Trigonal Y2S2Te from first principles

The starting structure is a calculated one from the Open Quantum Materials Database.

How was it computed?
VASP relaxed the cell in r2SCAN, with PBE PAW potentials (S, Y_sv, Te), a 520 eV cutoff, Gaussian smearing of 0.02 eV. A copy was also relaxed with the hybrid HSE06 (VASP).

Computing times, on virtual CPUs of a shared Intel Xeon server
Method | k-points | One run
r2SCAN (VASP) | 7×7×4 | not given
TASK (GPAW) | 7×7×4 | 2.7 min on 2 CPUs
r2SCAN-L (VASP) | 7×7×4 | not given
DD-PBE0 (VASP) | 4×4×2 | not given
HSE06 (VASP) | 4×4×2 | not given
One run is the wall time to compute the 5-atom cell from scratch, at fixed geometry with those k-points, plus any analysis of its bands, orbitals and charges, which differs between methods. One run of DD-PBE0 (VASP) leaves out the run for its permittivity. Semilocal runs correct the energies, forces and stresses of HSE06 (VASP) for a coarse k-mesh, and a single run's time leaves them out.

Spin-orbit coupling is left out of the gap, though the crystal holds Te. The formation energy's elemental references include the S8 molecule. A mobility here is the drift mobility that phonons alone allow, with no impurities, defects or alloy disorder; a Hall mobility can be 0.6 to 2 times that. It is from the Boltzmann equation at the r2SCAN geometry, with bands fitted to a separate HSE06 run and spin–orbit coupling added. The phonons and couplings are PBEsol's, as the program for them takes no meta-GGA. The phonons are adjusted to match the speeds of sound and zone-centre vibrations of r2SCAN (VASP), and PBEsol's permittivity is lowered by a rule tuned to measured ones. In tests with r2SCAN the mobility was 0.7 to 1.2 times the highest measured one for the purest crystals (Si, Ge, GaAs and InP). Across 33 crystals this ratio was typically 1.3, as it was with PBEsol, and between 0.8 and 5 in four cases out of five. A change of under about 10% can be numerical. For electrons, two kinds of valley lie so close in energy that HSE06's usual error could change the mobility greatly. The HSE06 k-mesh is coarse, which can put its gap about 0.05 eV off.

Where are the atoms?
{"space_group": "P-3m1 (No. 164)", "abc_angstrom": [4.477, 4.477, 7.67], "angles": [90, 90, 120], "sites": [["S", "2d", 0.6667, 0.3333, 0.3656], ["Y", "2d", 0.3333, 0.6667, 0.2687], ["Te", "1a", 0, 0, 0]]}

What does the calculation predict?
Method | Band gap (eV) | Formation energy (eV/atom) | Volume per atom (Å³) | Electron mobility at 300 K (mean over directions), in cm²/(V s)
r2SCAN | 1.93 | −2.170 | 26.62 | 36.4
HSE06 | 2.42 | −2.106 | 26.37 | n/a

In r2SCAN the gap is indirect; the valence edge is mainly S p and Te p; the conduction edge is mainly Y d.

What is known of its stability?
At 0 K, r2SCAN finds no imaginary vibration at the zone centre.